Relaxed structures: C7H5Br2NO2

Hydrostatic pressure was applied to C7H5Br2NO2. The atoms and the lattice relaxed at each pressure.

C7H5Br2NO2 (P-1), relaxed in HSE06+D3 (VASP):
{"group": "P-1", "cell": {"a": 4.451, "b": 8.663, "c": 11.838, "alpha": 74.19, "beta": 81.13, "gamma": 79.24}, "sites": [["Br", "2i", 0.1192, 0.7117, 0.0945], ["Br", "2i", 0.3893, 0.0293, 0.1866], ["C", "2i", 0.2187, 0.6349, 0.5642], ["C", "2i", 0.2861, 0.3696, 0.1561], ["C", "2i", 0.3099, 0.5123, 0.1835], ["C", "2i", 0.3933, 0.6369, 0.6575], ["C", "2i", 0.4208, 0.223, 0.2234], ["C", "2i", 0.421, 0.7833, 0.6824], ["C", "2i", 0.4693, 0.5104, 0.2752], ["H", "2i", 0.1629, 0.3712, 0.0838], ["H", "2i", 0.1665, 0.1404, 0.6179], ["H", "2i", 0.1948, 0.904, 0.555], ["H", "2i", 0.1951, 0.5179, 0.552], ["H", "2i", 0.4902, 0.6223, 0.2952], ["N", "2i", 0.0901, 0.7677, 0.5007], ["O", "2i", 0.0732, 0.2511, 0.5821], ["O", "2i", 0.298, 0.9265, 0.6168]]}

C7H5Br2NO2 (P-1), at 1.5 GPa, relaxed in HSE06+D3 (VASP):
{"group": "P-1", "cell": {"a": 4.259, "b": 8.489, "c": 11.377, "alpha": 74.24, "beta": 79.54, "gamma": 79.28}, "sites": [["Br", "2i", 0.1026, 0.7263, 0.0912], ["Br", "2i", 0.3783, 0.0321, 0.1777], ["C", "2i", 0.2169, 0.6324, 0.5612], ["C", "2i", 0.2777, 0.3787, 0.1485], ["C", "2i", 0.3026, 0.5228, 0.1789], ["C", "2i", 0.396, 0.632, 0.6578], ["C", "2i", 0.413, 0.2284, 0.2168], ["C", "2i", 0.4275, 0.7797, 0.685], ["C", "2i", 0.466, 0.5191, 0.274], ["H", "2i", 0.1512, 0.3816, 0.0736], ["H", "2i", 0.1764, 0.1354, 0.6248], ["H", "2i", 0.1887, 0.5138, 0.5485], ["H", "2i", 0.2018, 0.9049, 0.5525], ["H", "2i", 0.489, 0.6321, 0.296], ["N", "2i", 0.089, 0.7687, 0.4961], ["O", "2i", 0.0812, 0.2487, 0.5892], ["O", "2i", 0.3071, 0.9262, 0.6174]]}

C7H5Br2NO2 (P-1), at 1.5 GPa, relaxed in rVV10 (our DFT code):
{"group": "P-1", "cell": {"a": 4.069, "b": 8.526, "c": 11.518, "alpha": 74.71, "beta": 79.99, "gamma": 79.81}, "sites": [["Br", "2i", 0.1031, 0.7323, 0.0884], ["Br", "2i", 0.3661, 0.0335, 0.1718], ["C", "2i", 0.2206, 0.635, 0.5564], ["C", "2i", 0.2805, 0.3827, 0.1435], ["C", "2i", 0.308, 0.5253, 0.1769], ["C", "2i", 0.397, 0.6325, 0.656], ["C", "2i", 0.4094, 0.2314, 0.213], ["C", "2i", 0.4341, 0.7791, 0.6857], ["C", "2i", 0.4695, 0.5201, 0.2747], ["H", "2i", 0.1552, 0.3873, 0.0664], ["H", "2i", 0.1732, 0.1332, 0.6352], ["H", "2i", 0.1927, 0.5169, 0.5415], ["H", "2i", 0.2162, 0.9098, 0.5495], ["H", "2i", 0.4946, 0.6322, 0.2985], ["N", "2i", 0.0939, 0.7726, 0.4902], ["O", "2i", 0.0751, 0.2474, 0.5998], ["O", "2i", 0.3227, 0.9281, 0.6171]]}

C7H5Br2NO2 (P-1), at 1.5 GPa, relaxed in r2SCAN+D3(BJ) (our DFT code):
{"group": "P-1", "cell": {"a": 4.087, "b": 8.536, "c": 11.408, "alpha": 74.66, "beta": 79.7, "gamma": 79.41}, "sites": [["Br", "2i", 0.1069, 0.7285, 0.0912], ["Br", "2i", 0.3721, 0.036, 0.1751], ["C", "2i", 0.2173, 0.6362, 0.5551], ["C", "2i", 0.2804, 0.382, 0.1466], ["C", "2i", 0.3076, 0.5239, 0.1796], ["C", "2i", 0.3958, 0.633, 0.654], ["C", "2i", 0.4115, 0.2316, 0.2158], ["C", "2i", 0.4306, 0.7789, 0.6834], ["C", "2i", 0.4696, 0.5186, 0.2771], ["H", "2i", 0.1545, 0.3866, 0.0699], ["H", "2i", 0.1764, 0.1319, 0.6337], ["H", "2i", 0.1894, 0.5194, 0.5398], ["H", "2i", 0.2092, 0.9065, 0.549], ["H", "2i", 0.495, 0.63, 0.3006], ["N", "2i", 0.0893, 0.7731, 0.4899], ["O", "2i", 0.0815, 0.2449, 0.5982], ["O", "2i", 0.3162, 0.9256, 0.6156]]}

C7H5Br2NO2 (P-1), at 3 GPa, relaxed in HSE06+D3 (VASP):
{"group": "P-1", "cell": {"a": 4.125, "b": 8.392, "c": 11.136, "alpha": 101.64, "beta": 100.17, "gamma": 100.7}, "sites": [["Br", "2i", 0.1837, 0.2662, 0.0892], ["Br", "2i", 0.4555, 0.033, 0.826], ["C", "2i", 0.0546, 0.3705, 0.6575], ["C", "2i", 0.117, 0.222, 0.6859], ["C", "2i", 0.2254, 0.6315, 0.4412], ["C", "2i", 0.2612, 0.5236, 0.7266], ["C", "2i", 0.3773, 0.231, 0.7864], ["C", "2i", 0.4188, 0.6166, 0.1443], ["C", "2i", 0.4765, 0.4718, 0.1763], ["H", "2i", 0.1874, 0.1319, 0.3707], ["H", "2i", 0.2137, 0.6372, 0.7035], ["H", "2i", 0.214, 0.6131, 0.0679], ["H", "2i", 0.2435, 0.9056, 0.4497], ["H", "2i", 0.269, 0.512, 0.4542], ["N", "2i", 0.4187, 0.7698, 0.5073], ["O", "2i", 0.0699, 0.9262, 0.3831], ["O", "2i", 0.3202, 0.2469, 0.4059]]}

C7H5Br2NO2 (P-1), at 3 GPa, relaxed in rVV10 (our DFT code):
{"group": "P-1", "cell": {"a": 3.934, "b": 8.459, "c": 11.388, "alpha": 101.67, "beta": 99.68, "gamma": 100.02}, "sites": [["Br", "2i", 0.186, 0.2629, 0.0867], ["Br", "2i", 0.469, 0.0341, 0.8306], ["C", "2i", 0.052, 0.3691, 0.6552], ["C", "2i", 0.1221, 0.2222, 0.6859], ["C", "2i", 0.2269, 0.6349, 0.4466], ["C", "2i", 0.254, 0.523, 0.7253], ["C", "2i", 0.3812, 0.2334, 0.7893], ["C", "2i", 0.4213, 0.614, 0.1401], ["C", "2i", 0.4841, 0.4711, 0.1749], ["H", "2i", 0.1809, 0.1298, 0.3601], ["H", "2i", 0.2027, 0.6354, 0.7006], ["H", "2i", 0.2165, 0.6087, 0.0616], ["H", "2i", 0.2328, 0.9105, 0.453], ["H", "2i", 0.2717, 0.5165, 0.4621], ["N", "2i", 0.4197, 0.774, 0.5135], ["O", "2i", 0.0556, 0.928, 0.3839], ["O", "2i", 0.3171, 0.2451, 0.3946]]}

C7H5Br2NO2 (P-1), at 4.5 GPa, relaxed in HSE06+D3 (VASP):
{"group": "P-1", "cell": {"a": 4.038, "b": 8.325, "c": 10.93, "alpha": 101.73, "beta": 99.54, "gamma": 100.63}, "sites": [["Br", "2i", 0.176, 0.2614, 0.088], ["Br", "2i", 0.4621, 0.0333, 0.8283], ["C", "2i", 0.0545, 0.3722, 0.6572], ["C", "2i", 0.119, 0.2232, 0.6865], ["C", "2i", 0.2286, 0.6308, 0.4431], ["C", "2i", 0.2618, 0.5266, 0.7267], ["C", "2i", 0.3819, 0.2326, 0.7885], ["C", "2i", 0.4132, 0.6137, 0.1416], ["C", "2i", 0.4728, 0.4682, 0.1747], ["H", "2i", 0.1782, 0.1292, 0.3675], ["H", "2i", 0.2051, 0.6098, 0.0644], ["H", "2i", 0.2123, 0.6407, 0.7029], ["H", "2i", 0.2444, 0.9059, 0.4513], ["H", "2i", 0.2733, 0.5107, 0.4565], ["N", "2i", 0.4227, 0.7705, 0.5097], ["O", "2i", 0.068, 0.9261, 0.3835], ["O", "2i", 0.3119, 0.2454, 0.4023]]}

C7H5Br2NO2 (P-1), at 4.5 GPa, relaxed in rVV10 (our DFT code) (doubtful: it relaxed to a cell whose proportions differ from the given one's by over 8%):
{"group": "P-1", "cell": {"a": 3.823, "b": 8.407, "c": 11.315, "alpha": 101.62, "beta": 99.24, "gamma": 100.02}, "sites": [["Br", "2i", 0.1827, 0.2593, 0.085], ["Br", "2i", 0.4747, 0.0344, 0.832], ["C", "2i", 0.0511, 0.37, 0.6547], ["C", "2i", 0.1242, 0.2229, 0.6861], ["C", "2i", 0.2294, 0.635, 0.4487], ["C", "2i", 0.2515, 0.525, 0.7257], ["C", "2i", 0.3836, 0.2346, 0.7911], ["C", "2i", 0.4205, 0.6116, 0.1374], ["C", "2i", 0.4849, 0.4684, 0.1731], ["H", "2i", 0.1738, 0.1273, 0.3561], ["H", "2i", 0.1975, 0.6376, 0.7005], ["H", "2i", 0.2138, 0.6058, 0.0578], ["H", "2i", 0.2296, 0.9114, 0.4551], ["H", "2i", 0.2757, 0.5163, 0.4646], ["N", "2i", 0.4215, 0.7751, 0.5166], ["O", "2i", 0.0505, 0.9281, 0.3847], ["O", "2i", 0.3127, 0.2434, 0.3899]]}

C7H5Br2NO2 (P-1), at 4.5 GPa, relaxed in r2SCAN+D3(BJ) (our DFT code):
{"group": "P-1", "cell": {"a": 3.856, "b": 8.386, "c": 11.116, "alpha": 101.56, "beta": 99.06, "gamma": 100.39}, "sites": [["Br", "2i", 0.1852, 0.2618, 0.0873], ["Br", "2i", 0.467, 0.0357, 0.8295], ["C", "2i", 0.0502, 0.3699, 0.6534], ["C", "2i", 0.12, 0.2229, 0.6844], ["C", "2i", 0.2322, 0.6354, 0.4493], ["C", "2i", 0.2529, 0.5243, 0.7238], ["C", "2i", 0.3809, 0.2343, 0.789], ["C", "2i", 0.42, 0.6124, 0.1397], ["C", "2i", 0.4833, 0.4693, 0.1751], ["H", "2i", 0.1729, 0.1269, 0.3583], ["H", "2i", 0.1998, 0.6367, 0.699], ["H", "2i", 0.213, 0.6069, 0.0605], ["H", "2i", 0.2373, 0.9082, 0.4552], ["H", "2i", 0.2789, 0.5173, 0.4651], ["N", "2i", 0.4254, 0.7751, 0.5162], ["O", "2i", 0.059, 0.9262, 0.3857], ["O", "2i", 0.308, 0.2421, 0.3927]]}
